Computed properties of Sn3N2P2 (P21/m)

Sn3N2P2 was derived from Ge3N2P2 (P21/m; itself made from Si3N4 by substitution) by replacing Ge by Sn.

How was it computed?
We optimised the atoms and lattice with plane-wave PBEsol in our DFT code, keeping the symmetry. We then ran r2SCAN (VASP) on the result. For comparison we relaxed it with the machine-learned potential PET-OMat-S.

Computing times, on virtual CPUs of a shared Intel Xeon (Granite Rapids) server
Method | k-points | One run
PBEsol (our DFT code) | 4×9×5 | 3.4 min on 1 CPU
r2SCAN (VASP) | 4×9×5 | not given
PET-OMat-S | n/a | under 1 s on 1 CPU
One run is the wall time to compute the 14-atom cell from scratch, at fixed geometry with those k-points, plus any analysis of its bands, orbitals and charges, which differs between methods.

The density of states is a broadened average over interpolated bands, and can be 20% or more from the value at the Fermi level itself. The orbitals' densities at the program's own Fermi level add up to more than the PBEsol density of states. Two such values in three are over 10% too low, and some by half. The formation energy's elemental references include orthorhombic P.

Where are the atoms?
Monoclinic, P21/m (No. 11), with a = 8.904 Å, b = 3.902 Å, c = 9.483 Å, β = 114.9°
N 2e (0.328, 1/4, 0.674), 2e (0.605, 1/4, 0.606)
P 2e (0.257, 1/4, 0.038), 2e (0.031, 1/4, 0.251)
Sn 2e (0.140, 1/4, 0.740), 2e (0.330, 1/4, 0.458), 2e (0.425, 3/4, 0.179)

What is known of its stability?
At 0 K, PBEsol finds no imaginary vibration at the zone centre, though PET-OMat-S finds a vibration that is very soft or unstable. In PBEsol it is unstable against its elements.

What does the calculation predict?
Band gap (eV): PBEsol gives 0.00, r2SCAN gives 0.28
Formation energy (eV/atom): PBEsol gives 0.267, PET-OMat-S gives 0.282
Volume per atom (Å³): PBEsol gives 21.35, PET-OMat-S gives 22.29
Density of states within 0.4 eV of E_F (states/eV per atom): PBEsol gives 0.03
Highest phonon at Γ (cm⁻¹): PBEsol gives 758, PET-OMat-S gives 719

It has no band gap in PBEsol.